Eu3FeO (Pm-3m)

This crystal was modelled from Eu3GaO (Pm-3m; itself made from Eu3InO by substitution) by replacing Ga by Fe.

Method
VASP relaxed the cell in PBE, with PBE PAW potentials (O, Fe, Eu), a 520 eV cutoff, Gaussian smearing of 0.1 eV. A copy was also relaxed with the machine-learned potential SevenNet-0.

Computing times, on virtual CPUs of a shared server
Method | k-points | One run
PBE (VASP) | 7×7×7 | 4.7 min on 4 CPUs
SevenNet-0 | n/a | under 1 s on 1 CPU
One run is the wall time to compute the 5-atom cell from scratch, at fixed geometry with those k-points, plus any analysis of its bands, orbitals and charges, which differs between methods.

The density of states is a broadened average over interpolated bands, and can be 20% or more from the value at the Fermi level itself. The orbitals' densities at the program's own Fermi level add up to more than the PBE density of states. Two such values in three are over 10% too low, and some by half. PBE: Without U the 4f levels lie too near the Fermi level. The spins were started parallel, and another order may lie lower.

Structure
The crystal is cubic (Pm-3m). Its primitive cell in POSCAR format:
Eu3FeO
1.0
2.8519 4.0332 0
2.8519 -2.0166 3.4929
2.8519 -2.0166 -3.4929
O Fe Eu
1 1 3
Direct
0.5 0.5 0.5
0 0 0
0 0.5 0.5
0.5 0.5 0
0.5 0 0.5

Properties
Formation energy (eV/atom): PBE gives −0.766
Spin moment per atom (μB): PBE gives 4.71
Volume per atom (Å³): PBE gives 24.11, SevenNet-0 gives 25.76
Bulk modulus (GPa): SevenNet-0 gives 43
Density of states at E_F (states/eV per atom): PBE gives 2.76

It has no band gap in PBE, and the states at the Fermi level are mainly Eu f and Fe d. Local-orbital PW91 in the program PySCF disagrees on the density of states at E_F, giving 1.83 states/eV per atom.

Stability
At 0 K, SevenNet-0 finds it unstable, with imaginary vibration at the zone centre (down to 51i cm⁻¹).